Relaxed structures: Ti2CN

A uniaxial stress strained Ti2CN along [0001]. Positive strain is tensile. Indices refer to the conventional cell of the ordered crystal (R-3m). On the cubic axes of the simpler crystal in which C and N aren't told apart, [0001] is of the type <111>. The atoms and the rest of the lattice relaxed, so that the only stress is the imposed one.

Ti2CN (R-3m), -1.6% uniaxial strain along [0001], relaxed in PBEsol (VASP):
{"group": "R-3m", "cell": {"a": 3.018, "c": 28.99}, "sites": [["C", "6c", 0, 0, 0.3759], ["N", "6c", 0, 0, 0.1261], ["Ti", "3a", 0, 0, 0], ["Ti", "3b", 0, 0, 0.5], ["Ti", "6c", 0, 0, 0.2499]]}

Ti2CN (R-3m), -0.8% uniaxial strain along [0001], relaxed in PBEsol (VASP):
{"group": "R-3m", "cell": {"a": 3.012, "c": 29.226}, "sites": [["C", "6c", 0, 0, 0.3759], ["N", "6c", 0, 0, 0.1261], ["Ti", "3a", 0, 0, 0], ["Ti", "3b", 0, 0, 0.5], ["Ti", "6c", 0, 0, 0.2499]]}

Ti2CN (R-3m), +0.8% uniaxial strain along [0001], relaxed in PBEsol (VASP):
{"group": "R-3m", "cell": {"a": 3.001, "c": 29.697}, "sites": [["C", "6c", 0, 0, 0.3759], ["N", "6c", 0, 0, 0.126], ["Ti", "3a", 0, 0, 0], ["Ti", "3b", 0, 0, 0.5], ["Ti", "6c", 0, 0, 0.25]]}

Ti2CN (R-3m), +1.6% uniaxial strain along [0001], relaxed in PBEsol (VASP):
{"group": "R-3m", "cell": {"a": 2.996, "c": 29.933}, "sites": [["C", "6c", 0, 0, 0.3759], ["N", "6c", 0, 0, 0.126], ["Ti", "3a", 0, 0, 0], ["Ti", "3b", 0, 0, 0.5], ["Ti", "6c", 0, 0, 0.25]]}

Ti2CN (R-3m), +1.6% uniaxial strain along [0001], other dimensions held, relaxed in PBEsol (VASP):
{"group": "R-3m", "cell": {"a": 3.006, "c": 29.933}, "sites": [["C", "6c", 0, 0, 0.3759], ["N", "6c", 0, 0, 0.126], ["Ti", "3a", 0, 0, 0], ["Ti", "3b", 0, 0, 0.5], ["Ti", "6c", 0, 0, 0.25]]}
